Relaxed structures: Mo16AgAu

A uniaxial stress strained Mo16AgAu along [100]. Positive strain is tensile. Indices refer to the conventional cell of the ordered crystal (C2/m). On the tetragonal axes of the simpler crystal in which Ag and Au aren't told apart, [100] is of the type <101>. The atoms and the rest of the lattice relaxed, so that the only stress is the imposed one.

Mo16AgAu (C2/m), -1.6% uniaxial strain along [100], relaxed in r2SCAN:
{"group": "C2/m", "cell": {"a": 9.862, "b": 9.613, "c": 6.339, "beta": 108.33}, "sites": [["Ag", "2a", 0, 0, 0], ["Au", "2c", 0, 0, 0.5], ["Mo", "4g", 0, 0.3367, 0], ["Mo", "4h", 0, 0.3376, 0.5], ["Mo", "4i", 0.1695, 0.5, 0.8348], ["Mo", "4i", 0.1703, 0.5, 0.3356], ["Mo", "8j", 0.1702, 0.1757, 0.835], ["Mo", "8j", 0.1713, 0.1761, 0.3351]]}

Mo16AgAu (C2/m), -1.6% uniaxial strain along [100], relaxed in PBEsol:
{"group": "C2/m", "cell": {"a": 9.791, "b": 9.559, "c": 6.3, "beta": 108.51}, "sites": [["Ag", "2a", 0, 0, 0], ["Au", "2c", 0, 0, 0.5], ["Mo", "4g", 0, 0.3374, 0], ["Mo", "4h", 0, 0.3382, 0.5], ["Mo", "4i", 0.1708, 0.5, 0.8355], ["Mo", "4i", 0.1714, 0.5, 0.336], ["Mo", "8j", 0.1692, 0.1757, 0.8347], ["Mo", "8j", 0.1702, 0.1762, 0.3348]]}

Mo16AgAu (C2/m), -0.8% uniaxial strain along [100], relaxed in r2SCAN:
{"group": "C2/m", "cell": {"a": 9.942, "b": 9.561, "c": 6.337, "beta": 108.43}, "sites": [["Ag", "2a", 0, 0, 0], ["Au", "2c", 0, 0, 0.5], ["Mo", "4g", 0, 0.3351, 0], ["Mo", "4h", 0, 0.3359, 0.5], ["Mo", "4i", 0.1679, 0.5, 0.8338], ["Mo", "4i", 0.1685, 0.5, 0.3345], ["Mo", "8j", 0.1716, 0.1745, 0.8362], ["Mo", "8j", 0.1726, 0.1749, 0.3363]]}

Mo16AgAu (C2/m), -0.8% uniaxial strain along [100], relaxed in PBEsol:
{"group": "C2/m", "cell": {"a": 9.87, "b": 9.496, "c": 6.299, "beta": 108.53}, "sites": [["Ag", "2a", 0, 0, 0], ["Au", "2c", 0, 0, 0.5], ["Mo", "4g", 0, 0.3353, 0], ["Mo", "4h", 0, 0.336, 0.5], ["Mo", "4i", 0.1687, 0.5, 0.8343], ["Mo", "4i", 0.1692, 0.5, 0.3349], ["Mo", "8j", 0.1708, 0.1743, 0.8358], ["Mo", "8j", 0.1718, 0.1747, 0.3358]]}

Mo16AgAu (C2/m), +0.8% uniaxial strain along [100], relaxed in r2SCAN:
{"group": "C2/m", "cell": {"a": 10.102, "b": 9.463, "c": 6.329, "beta": 108.62}, "sites": [["Ag", "2a", 0, 0, 0], ["Au", "2c", 0, 0, 0.5], ["Mo", "4g", 0, 0.3321, 0], ["Mo", "4h", 0, 0.3323, 0.5], ["Mo", "4i", 0.1646, 0.5, 0.832], ["Mo", "4i", 0.1648, 0.5, 0.3324], ["Mo", "8j", 0.1742, 0.1722, 0.8389], ["Mo", "8j", 0.1752, 0.1726, 0.3389]]}

Mo16AgAu (C2/m), +0.8% uniaxial strain along [100], relaxed in PBEsol:
{"group": "C2/m", "cell": {"a": 10.03, "b": 9.379, "c": 6.292, "beta": 108.56}, "sites": [["Ag", "2a", 0, 0, 0], ["Au", "2c", 0, 0, 0.5], ["Mo", "4g", 0, 0.3312, 0], ["Mo", "4h", 0, 0.3315, 0.5], ["Mo", "4i", 0.1644, 0.5, 0.3325], ["Mo", "4i", 0.1645, 0.5, 0.8322], ["Mo", "8j", 0.174, 0.1714, 0.8382], ["Mo", "8j", 0.1749, 0.1718, 0.3383]]}

Mo16AgAu (C2/m), +1.6% uniaxial strain along [100], relaxed in r2SCAN:
{"group": "C2/m", "cell": {"a": 10.182, "b": 9.417, "c": 6.323, "beta": 108.7}, "sites": [["Ag", "2a", 0, 0, 0], ["Au", "2c", 0, 0, 0.5], ["Mo", "4g", 0, 0.3306, 0], ["Mo", "4h", 0, 0.3306, 0.5], ["Mo", "4i", 0.1629, 0.5, 0.3314], ["Mo", "4i", 0.163, 0.5, 0.8312], ["Mo", "8j", 0.1754, 0.1711, 0.8403], ["Mo", "8j", 0.1764, 0.1715, 0.3402]]}

Mo16AgAu (C2/m), +1.6% uniaxial strain along [100], relaxed in PBEsol:
{"group": "C2/m", "cell": {"a": 10.109, "b": 9.324, "c": 6.286, "beta": 108.55}, "sites": [["Ag", "2a", 0, 0, 0], ["Au", "2c", 0, 0, 0.5], ["Mo", "4g", 0, 0.3293, 0], ["Mo", "4h", 0, 0.3293, 0.5], ["Mo", "4i", 0.1621, 0.5, 0.3313], ["Mo", "4i", 0.1625, 0.5, 0.8313], ["Mo", "8j", 0.1755, 0.1699, 0.8393], ["Mo", "8j", 0.1764, 0.1703, 0.3393]]}

Mo16AgAu (C2/m), +1.6% uniaxial strain along [100], other dimensions held, relaxed in r2SCAN:
{"group": "C2/m", "cell": {"a": 10.182, "b": 9.512, "c": 6.344, "beta": 108.82}, "sites": [["Ag", "2a", 0, 0, 0], ["Au", "2c", 0, 0, 0.5], ["Mo", "4g", 0, 0.3322, 0], ["Mo", "4h", 0, 0.3324, 0.5], ["Mo", "4i", 0.164, 0.5, 0.8317], ["Mo", "4i", 0.1643, 0.5, 0.332], ["Mo", "8j", 0.1748, 0.1725, 0.8401], ["Mo", "8j", 0.1757, 0.1728, 0.34]]}

Mo16AgAu (C2/m), +1.6% uniaxial strain along [100], other dimensions held, relaxed in PBEsol:
{"group": "C2/m", "cell": {"a": 10.109, "b": 9.436, "c": 6.306, "beta": 108.83}, "sites": [["Ag", "2a", 0, 0, 0], ["Au", "2c", 0, 0, 0.5], ["Mo", "4g", 0, 0.3315, 0], ["Mo", "4h", 0, 0.3317, 0.5], ["Mo", "4i", 0.1641, 0.5, 0.3323], ["Mo", "4i", 0.1641, 0.5, 0.8321], ["Mo", "8j", 0.1745, 0.1717, 0.8392], ["Mo", "8j", 0.1754, 0.1721, 0.3392]]}
